Relaxed structures: LiInTe2

One point defect at a time was put into LiInTe2: Te vacancy (next to 1 In and 3 Li); In-on-Te antisite (next to 3 In and 1 Li). The perfect cell has 36 atoms. Its lattice was held, and the atoms relaxed.

A neutral Te vacancy (next to 1 In and 3 Li) in LiInTe2 (P3m1), 36-atom cell, relaxed in PBEsol (GPAW):
{"group": "R3m", "cell": {"a": 13.513, "c": 21.825}, "sites": [["In", "3a", 0, 0, 0.1006], ["In", "3a", 0, 0, 0.4333], ["In", "3a", 0, 0, 0.7371], ["In", "18c", 0.0008, 0.338, 0.437], ["Li", "9b", 0.1055, 0.211, 0.6251], ["Li", "9b", 0.1087, 0.5543, 0.6219], ["Li", "9b", 0.1103, 0.5552, 0.9587], ["Te", "3a", 0, 0, 0.3106], ["Te", "3a", 0, 0, 0.978], ["Te", "9b", 0.1059, 0.2119, 0.823], ["Te", "9b", 0.1104, 0.2208, 0.4926], ["Te", "9b", 0.1108, 0.2216, 0.1597], ["Te", "18c", 0.0008, 0.3286, 0.647]]}

A neutral In-on-Te antisite (next to 3 In and 1 Li) in LiInTe2 (P3m1), 36-atom cell, relaxed in PBEsol (GPAW):
{"group": "R3m", "cell": {"a": 13.513, "c": 21.825}, "sites": [["In", "3a", 0, 0, 0.6316], ["In", "9b", 0.2116, 0.1058, 0.5627], ["In", "9b", 0.2185, 0.4369, 0.5349], ["In", "9b", 0.2207, 0.1103, 0.206], ["Li", "3a", 0, 0, 0.0576], ["Li", "3a", 0, 0, 0.3999], ["Li", "3a", 0, 0, 0.7829], ["Li", "18c", 0.0076, 0.3355, 0.0657], ["Te", "3a", 0, 0, 0.2658], ["Te", "3a", 0, 0, 0.9202], ["Te", "9b", 0.2166, 0.1083, 0.7418], ["Te", "9b", 0.2175, 0.1088, 0.4375], ["Te", "9b", 0.2222, 0.1111, 0.0834], ["Te", "18c", 0.005, 0.3448, 0.5998]]}
